Trigonal LuSc2Ga2N5 from first principles

LuSc2Ga2N5 was built from YSc2Ga2N5 (R-3m; itself made from ScN by substitution) by replacing Y by Lu.

Structure relaxed by r2SCAN in our DFT code. Also run on that structure: the hybrid HSE06 (our DFT code).

Computing times, on virtual CPUs of a shared AMD EPYC server
Method | k-points | One run
r2SCAN (our DFT code) | 9×9×9 | 52 s on 1 CPU
r2SCAN+D3(BJ) (our DFT code) | 9×9×9 | 26 s on 1 CPU
HSE06 (our DFT code) | 5×5×5 | 31 s on 2 CPUs
DD-r2SCANH (our DFT code) | 5×5×5 | 39 s on 2 CPUs
One run is the wall time to compute the 10-atom cell from scratch, at fixed geometry with those k-points, plus any analysis of its bands, orbitals and charges, which differs between methods. One run of DD-r2SCANH (our DFT code) leaves out the run for its permittivity.

For the thermal conductivity, force constants were fitted to randomly displaced supercells, with k-meshes of their own, for the phonons' Boltzmann equation with three-phonon, four-phonon and isotope scattering. The crystal is perfect, ordered and at its 0 K volume, and conduction and scattering by electrons are left out. With r2SCAN or PBEsol, half of about 90 measured crystals came within a fifth and nine in ten within a factor of 2, not counting the softest and most anharmonic, for which no value is given. Heat that tunnels between modes is added, by Wigner's formula. Where vibrations are sensitive to thermal motion, as here, PBEsol has typically come out a sixth too low. A random alloy can conduct several times less than an ordered one, and tens of times less if its masses differ widely. A learned potential lacks long-range dipole forces, and is typically 10 to 25% from DFT.

The crystal is trigonal (R-3m). Its primitive cell in POSCAR format:
LuSc2Ga2N5
1.0
-1.5843 2.744 0
1.5843 2.744 0
-1.5843 -0.9147 -12.6095
N Sc Ga Lu
5 2 2 1
Direct
0.2031 0.5938 0.3906
0.7969 0.4062 0.6094
0.4014 0.1972 0.7958
0 0 0
0.5986 0.8028 0.2042
0.7012 0.5977 0.8965
0.2988 0.4023 0.1035
0.9008 0.1983 0.2975
0.0992 0.8017 0.7025
0.5 0 0.5

Band gap (eV): r2SCAN gives 1.29, HSE06 gives 2.03
Formation energy (eV/atom): r2SCAN gives −1.306
Volume per atom (Å³): r2SCAN gives 10.96
Mean lattice thermal conductivity at 300 K (W/(m K)): r2SCAN gives 5.06

In r2SCAN the gap is indirect; the valence edge is mainly N p; the conduction edge is mainly Sc d. With a new fit of force constants to other supercells, with denser k-meshes, and a denser mesh of phonons, r2SCAN gives a mean lattice thermal conductivity at 300 K of 5.48 W/(m K). LMBJ in the program VASP has no result, as it failed a test of convergence.

At 0 K, r2SCAN finds no imaginary vibration at the zone centre.